Relaxed structures: SrZrAl2Ge2

Films of SrZrAl2Ge2 with (010) faces were cut to different thicknesses. Each has the bulk's composition, and bare surfaces. Indices refer to the conventional cell of the ordered crystal (Imm2). On the tetragonal axes of the simpler crystal in which Sr and Zr aren't told apart, (010) is of the type {100}. The in-plane lattice was held at the bulk's, and all atoms relaxed.

The (010) surface of SrZrAl2Ge2 (Imm2), 4.2 Å film, relaxed in PBE (Quantum ESPRESSO):
12
Lattice="4.1333 0 0 0 14.6419 0 0 0 15.1244" pbc="T T F"
Ge 2.067 0.005 6.015
Sr 0 12.251 6.163
Al 2.067 2.498 6.298
Al 0 6.338 6.576
Ge 0 3.686 6.992
Zr 2.067 8.209 7.529
Zr 0 0.888 7.595
Ge 2.067 11.007 8.133
Al 2.067 13.659 8.548
Al 0 9.819 8.826
Sr 2.067 4.93 8.962
Ge 0 7.326 9.11

The (010) surface of SrZrAl2Ge2 (Imm2), 6.4 Å film, relaxed in PBE (Quantum ESPRESSO):
18
Lattice="4.1333 0 0 0 14.6419 0 0 0 17.2488" pbc="T T F"
Al 0 6.351 6.136
Sr 0 12.211 6.337
Ge 2.067 14.587 6.394
Ge 0 3.705 6.496
Al 2.067 2.356 6.696
Zr 2.067 8.388 7.036
Zr 0 1.197 8.624
Sr 2.067 4.919 8.624
Ge 0 7.265 8.624
Al 0 9.7 8.624
Ge 2.067 11.022 8.624
Al 2.067 13.588 8.624
Zr 2.067 8.388 10.213
Al 2.067 2.356 10.553
Ge 0 3.705 10.753
Sr 0 12.211 10.911
Ge 2.067 14.587 10.855
Al 0 6.351 11.113

The (010) surface of SrZrAl2Ge2 (Imm2), 8.5 Å film, relaxed in PBE (Quantum ESPRESSO):
24
Lattice="4.1333 0 0 0 14.6419 0 0 0 19.3732" pbc="T T F"
Sr 0 12.218 6.149
Ge 2.067 14.636 6.225
Al 0 6.396 6.35
Al 2.067 2.421 6.518
Ge 0 3.728 6.584
Zr 2.067 8.375 7.258
Ge 2.067 10.933 8.254
Al 2.067 13.488 8.371
Zr 0 1.111 8.506
Sr 2.067 4.945 8.629
Ge 0 7.305 8.816
Al 0 9.704 9.051
Al 2.067 2.383 10.322
Ge 2.067 14.626 10.557
Sr 0 12.266 10.744
Zr 2.067 8.432 10.867
Al 0 6.167 11.002
Ge 0 3.612 11.119
Zr 0 1.054 12.115
Ge 2.067 11.049 12.789
Al 0 9.742 12.856
Al 2.067 13.717 13.024
Ge 0 7.315 13.148
Sr 2.067 4.897 13.224
